Relaxed structures: InAuCuBi

One point defect at a time was put into InAuCuBi: Cu vacancy; C interstitial. The perfect cell has 36 atoms. Its lattice was held, and the atoms relaxed.

A neutral Cu vacancy in InAuCuBi (P3m1), 36-atom cell, relaxed in r2SCAN:
{"group": "R3m", "cell": {"a": 13.067, "c": 15.967}, "sites": [["Au", "3a", 0, 0, 0.3291], ["Au", "3a", 0, 0, 0.6596], ["Au", "3a", 0, 0, 0.9924], ["Au", "18c", 0.0044, 0.334, 0.3298], ["Bi", "9b", 0.2106, 0.1053, 0.7617], ["Bi", "9b", 0.2213, 0.1106, 0.0915], ["Bi", "9b", 0.2215, 0.443, 0.0928], ["Cu", "3a", 0, 0, 0.1671], ["Cu", "3a", 0, 0, 0.4974], ["Cu", "18c", 0.0002, 0.3298, 0.8332], ["In", "9b", 0.1096, 0.2192, 0.9135], ["In", "9b", 0.1105, 0.5553, 0.911], ["In", "9b", 0.1105, 0.5553, 0.2437]]}

A neutral Cu vacancy in InAuCuBi (P3m1), 36-atom cell, relaxed in PBEsol:
{"group": "R3m", "cell": {"a": 12.995, "c": 15.802}, "sites": [["Au", "3a", 0, 0, 0.3289], ["Au", "3a", 0, 0, 0.6597], ["Au", "3a", 0, 0, 0.9913], ["Au", "18c", 0.0061, 0.3347, 0.3306], ["Bi", "9b", 0.209, 0.1045, 0.7626], ["Bi", "9b", 0.2213, 0.1107, 0.0899], ["Bi", "9b", 0.2216, 0.4433, 0.0918], ["Cu", "3a", 0, 0, 0.1661], ["Cu", "3a", 0, 0, 0.4972], ["Cu", "18c", 0.0004, 0.3302, 0.8334], ["In", "9b", 0.1105, 0.5552, 0.2437], ["In", "9b", 0.1109, 0.2217, 0.9146], ["In", "9b", 0.1109, 0.5555, 0.9104]]}

A neutral C interstitial in InAuCuBi (P3m1), 36-atom cell, relaxed in r2SCAN:
37
Lattice="-6.5335 -3.7721 5.3222 -6.5335 3.7721 -5.3222 0 -7.5442 -5.3222" pbc="T T T"
Cu -6.496 -3.725 -8.023
In -6.516 -6.297 -6.846
In -2.215 -6.253 -6.754
In -4.242 -2.676 -6.761
In -10.853 -6.306 -6.733
In -8.677 -2.537 -6.733
Au -6.44 -3.778 -5.45
Au -10.828 -3.807 -5.417
Bi -8.467 -5.171 -3.965
Bi -4.308 -5.087 -3.908
Bi -6.531 -1.293 -3.915
Cu -10.43 -4.037 -2.768
Cu -8.634 -7.62 -2.684
Cu -4.327 -7.561 -2.683
Cu -6.429 -3.801 -2.684
Cu -2.296 -3.798 -2.657
Cu -8.734 -0.057 -2.701
Cu -4.363 0.004 -2.745
C -11.873 -3.204 -1.935
In -6.464 -6.327 -1.443
In -8.515 -2.532 -1.439
In -4.403 -2.5 -1.432
In -0.597 -2.17 -1.313
Au -8.59 -7.557 -0.057
Au -6.462 -3.87 -0.057
Au -10.859 -3.789 -0.14
Au -8.659 -0.078 -0.128
Au -4.331 -0.014 -0.135
Au -6.542 -11.133 -0.026
Au -2.341 -3.856 -0.026
Bi -8.735 -5.016 1.404
Bi -6.46 -1.27 1.414
Bi -10.857 -1.242 1.407
Bi -2.161 -1.267 1.515
Bi -6.455 -8.664 1.663
Bi -4.436 -5.167 1.663
Cu -6.571 -3.657 2.665

A neutral C interstitial in InAuCuBi (P3m1), 36-atom cell, relaxed in PBEsol:
37
Lattice="-6.4975 -3.7514 5.2675 -6.4975 3.7514 -5.2675 0 -7.5027 -5.2675" pbc="T T T"
Cu -6.461 -3.705 -7.935
In -6.478 -6.263 -6.765
In -10.79 -6.27 -6.665
In -2.203 -6.225 -6.69
In -4.211 -2.651 -6.684
In -8.628 -2.526 -6.665
Au -6.396 -3.748 -5.383
Au -10.76 -3.791 -5.349
Bi -8.415 -5.145 -3.948
Bi -4.281 -5.057 -3.878
Bi -6.504 -1.278 -3.883
Cu -8.585 -7.576 -2.657
Cu -4.303 -7.519 -2.657
Cu -10.36 -4.023 -2.731
Cu -6.395 -3.782 -2.657
Cu -8.685 -0.054 -2.668
Cu -4.34 0.005 -2.716
Cu -2.28 -3.775 -2.63
C -11.814 -3.183 -1.921
In -6.423 -6.295 -1.426
In -8.473 -2.531 -1.417
In -4.373 -2.482 -1.423
In -0.6 -2.154 -1.296
Au -10.832 -3.75 -0.133
Au -8.615 -0.09 -0.115
Au -4.305 -0.016 -0.124
Au -6.506 -11.061 -0.019
Au -8.536 -7.524 -0.047
Au -6.416 -3.851 -0.047
Au -2.337 -3.841 -0.019
Bi -8.694 -4.984 1.366
Bi -6.424 -1.267 1.389
Bi -10.808 -1.231 1.384
Bi -2.15 -1.259 1.487
Bi -6.413 -8.612 1.639
Bi -4.412 -5.145 1.639
Cu -6.534 -3.641 2.637
